Crystal record: ZnV2Te4 (C2/m)

ZnV2Te4 was derived from MgV2Se4 (C2/m) by replacing Se by Te, then replacing Mg by Zn.

Method
The geometry is from r2SCAN (500 eV cutoff) under symmetry constraints. Values from the hybrid HSE06 and PBEsol follow a separate relaxation.

Computing times, on virtual CPUs of a shared AMD EPYC server
Method | k-points | One run
r2SCAN | 9×6×9 | 3.4 min on 4 CPUs
PBEsol | 9×6×9 | 1.8 min on 2 CPUs
r2SCAN+rVV10 | 9×6×9 | 2.6 min on 2 CPUs
HSE06 | 9×6×9 | 2.4 min on 16 CPUs
HSE12 | 9×6×9 | 1.9 min on 16 CPUs
PBEsol+DMFT (w2dynamics) | 8×6×8 | not given
One run is the wall time to compute the 7-atom cell from scratch, at fixed geometry with those k-points, plus any analysis of its bands, orbitals and charges, which differs between methods. DMFT's k-points and times are for primitive cells, which can have fewer atoms, and one run covers its bands and all the iterations of its loop.

A machine-learned potential finds that this structure, once disturbed, distorts and gains at least 13 meV per atom. r2SCAN tends to overstate a metal's moments. HSE06 tends to make a metal's bands too wide and its moments too large, so a GGA is often nearer to measurement. The density of states is a broadened average over interpolated bands, and can be 20% or more from the value at the Fermi level itself. Bulk ZnV2Te4 was computed with parallel spins. At its relaxed geometry under PBEsol, the lower of two antiparallel starts ends within 15 meV per magnetic atom, so the true order is left open.

Structure
The crystal is monoclinic (C2/m). Its primitive cell in extended XYZ format, in Å:
7
Lattice="0 4.0239 0 -2.7865 0 6.1269 7.2271 -2.0119 -0.3588" pbc="T T T"
Zn 0 0 0
V 2.841 0 1.634
V 1.6 2.012 4.134
Te 0.387 0 2.722
Te 4.054 2.012 3.046
Te 5.121 0 -0.137
Te -0.681 2.012 5.905

Stability
At 0 K, r2SCAN finds a vibration that is very soft or unstable, though PBEsol finds no imaginary vibration at the zone centre.

Properties
Property | r2SCAN | HSE06 | PBEsol
Formation energy (eV/atom) | −0.470 | −0.626 | −0.252
Spin moment per atom (μB) | 0.57 | 0.57 | 0.57
Volume per atom (Å³) | 24.88 | 24.73 | 23.41
Density of states at E_F (states/eV per atom) | 0.24 | 0.08 | 0.33
Highest phonon at Γ (cm⁻¹) | 245 | n/a | 248

It has no band gap in r2SCAN, and the states at the Fermi level are mainly V d and Te p. It has none in HSE06 or HSE12 either. Dynamical mean-field theory (PBEsol+DMFT in w2dynamics; U = 4.9 eV and J = 0.64 eV on V d; a static U of 2 eV on Te p) describes the paramagnet at 600 K. Such results depend on U and J, and some true Mott insulators stay metals. The paramagnet is a bad metal, in which d electrons of V scatter too strongly to form quasiparticles, so it has no mass enhancement. It has unscreened d moments of up to 2.3 μB.